Crystal record: K2SrZn2Se3S (Cm)

K2SrZn2Se3S was derived from K2SrZn2S4 (C2/m) by replacing 75% of the S by Se in an ordered pattern.

The geometry is from HSE06 (VASP, 450 eV cutoff) under symmetry constraints. Values from r2SCAN (VASP), the machine-learned potential SevenNet-0+D3(BJ) and PBEsol (GPAW) follow a separate relaxation.

Computing times, on virtual CPUs of a shared Intel Xeon server
Method | k-points | One run
HSE06 (VASP) | 4×2×4 | not given
PBEsol (GPAW) | 7×4×7 | 4.7 min on 6 CPUs
r2SCAN (VASP) | 7×4×7 | not given
SevenNet-0+D3(BJ) | n/a | under 1 s on 1 CPU
One run is the wall time to compute the 9-atom cell from scratch, at fixed geometry with those k-points, plus any analysis of its bands, orbitals and charges, which differs between methods. Semilocal runs correct the energies, forces and stresses of HSE06 (VASP) for a coarse k-mesh, and a single run's time leaves them out.

The formation energy's elemental references include the S8 molecule. The HSE06 k-mesh is coarse, which can put its gap about 0.05 eV off.

The crystal is monoclinic, Cm (No. 8), with a = 16.246 Å, b = 4.164 Å, c = 8.449 Å, β = 115.5°. Its sites are S 2a (0.2153, 0, 0.144); Se 2a (0.7871, 0, 0.834), 2a (0.4831, 0, 0.253), 2a (0.5167, 0, 0.756); K 2a (0.1170, 0, 0.573), 2a (0.8732, 0, 0.432); Zn 2a (0.3286, 0, 0.030), 2a (0.6736, 0, 0.969); Sr 2a (0.0053, 0, 0.009). Sr has 1 S at 3.10 and 5 Se at 3.05 to 3.20 Å.

Property | Method and value
Band gap (eV) | HSE06 gives 2.58, r2SCAN gives 2.11, PBEsol gives 1.56
Formation energy (eV/atom) | HSE06 gives −1.327, r2SCAN gives −1.390, SevenNet-0+D3(BJ) gives −1.247, PBEsol gives −1.181
Volume per atom (Å³) | HSE06 gives 28.66, r2SCAN gives 28.23, SevenNet-0+D3(BJ) gives 26.67, PBEsol gives 27.14
Bulk modulus (GPa) | SevenNet-0+D3(BJ) gives 25
Harmonic-mean electron mass (m_e) | r2SCAN gives 0.283
Harmonic-mean hole mass (m_e) | r2SCAN gives 0.79

In HSE06 the gap is indirect; the valence edge is mainly Se p.

At 0 K, SevenNet-0+D3(BJ) finds no imaginary vibration in a supercell of 18 atoms.